TiTaNiAu (P4mm)

The starting structure is a calculated one from the Alexandria database (agm005210093).

Method
r2SCAN: meta-GGA DFT (our DFT code), gave the structure
PBEsol: plane-wave DFT (our DFT code), relaxed for itself

Computing times, on virtual CPUs of a shared AMD EPYC server
Method | k-points | One run
r2SCAN (our DFT code) | 11×11×6 | 43 s on 1 CPU
PBEsol (our DFT code) | 11×11×6 | 25 s on 1 CPU
r2SCAN-L (VASP) | 11×11×6 | not given
LAK (VASP) | 11×11×6 | not given
HSE06 (our DFT code) | 9×9×5 | 60 s on 2 CPUs
RPA@r2SCAN (VASP) | n/a | not given
PBEsol+DMFT (w2dynamics) | 18×18×10 | not given
One run is the wall time to compute the 4-atom cell from scratch, at fixed geometry with those k-points, plus any analysis of its bands, orbitals and charges, which differs between methods. The RPA's time for a cell covers about twenty starts of its program, on the primitive cell and several k-meshes, which count as one run. DMFT's k-points and times are for primitive cells, which can have fewer atoms, and one run covers its bands and all the iterations of its loop.

The properties listed below are for a state with no moment on Ni. The plasma energy is the unscreened one, from the bands' slopes on the Fermi surface, which was sampled on a fine grid of its own, and not on the k-mesh. It is not the plasmon's energy, which is shifted by transitions between bands. Among metals that have been measured, Drude fits to optical data mostly come within 10% of such values for simple and noble metals. They are up to about 40% lower for transition metals and their compounds, and lower still for strongly correlated ones. The mean over directions is a root mean square. Spin-orbit coupling can matter with Au and Ta: in tests on metals with 5d elements, it lowered the plasma energy by 5% typically and 17% at most. The resistivity is only the part that phonons cause in a perfect, ordered crystal, by the Boltzmann equation with harmonic phonons and no thermal expansion. In tests, half of 74 compounds measured 1.1 to 2 times r2SCAN's value, or 1.2 to 2.1 times PBEsol's, in part from their defects. A quarter measured more, carbides often several times as much, and a few about a third less than was computed. Spin-orbit coupling is left out, and can matter with Au or Ta: in tests with Ta, W, Re, Ir and Pt, leaving it out put the resistivity 4 to 36% low. The mean over directions is the inverse of the mean conductivity, and is near a polycrystal's value.

Properties
Formation energy (eV/atom): r2SCAN gives −0.343, PBEsol gives −0.354
Volume per atom (Å³): r2SCAN gives 15.42, PBEsol gives 15.14
Resistivity from phonons at 300 K (mean over directions), in μΩ cm: r2SCAN gives 15.1, PBEsol gives 14.2
Drude plasma energy (mean over directions), in eV: r2SCAN gives 4.30, PBEsol gives 4.31

It has no band gap in r2SCAN. It has none in HSE06 either. Dynamical mean-field theory (PBEsol+DMFT in w2dynamics; U = 8.5 eV and J = 0.93 eV on Ni d; U = 3.7 eV and J = 0.57 eV on Ti d) describes the paramagnet at 600 K. Such results depend on U and J. The paramagnet is a Fermi liquid. It has a mass enhancement of 1.1 and no large unscreened d moment.

Stability
At 0 K, r2SCAN finds no imaginary vibration in a supercell of 128 atoms. The RPA's numerical error is about 5 meV per atom in a crystal with a clear gap and 15 in one without, or at times three times that, so it doesn't resolve smaller differences. Its formation energies count from magnetic elements whose own energies can be 0.1 to 0.2 eV per atom off. In RPA@r2SCAN (VASP), at the r2SCAN geometry, this crystal's formation energy from the elements is −0.313 eV/atom.

Structure
data_TiTaNiAu
_symmetry_space_group_name_H-M 'P4mm'
_symmetry_Int_Tables_number 99
_cell_length_a 3.191
_cell_length_b 3.191
_cell_length_c 6.058
_cell_angle_alpha 90
_cell_angle_beta 90
_cell_angle_gamma 90
loop_
_atom_site_label
_atom_site_fract_x
_atom_site_fract_y
_atom_site_fract_z
Ti1 0 0 0.9977
Ni1 0 0 0.4925
Ta1 0.5 0.5 0.2846
Au1 0.5 0.5 0.7499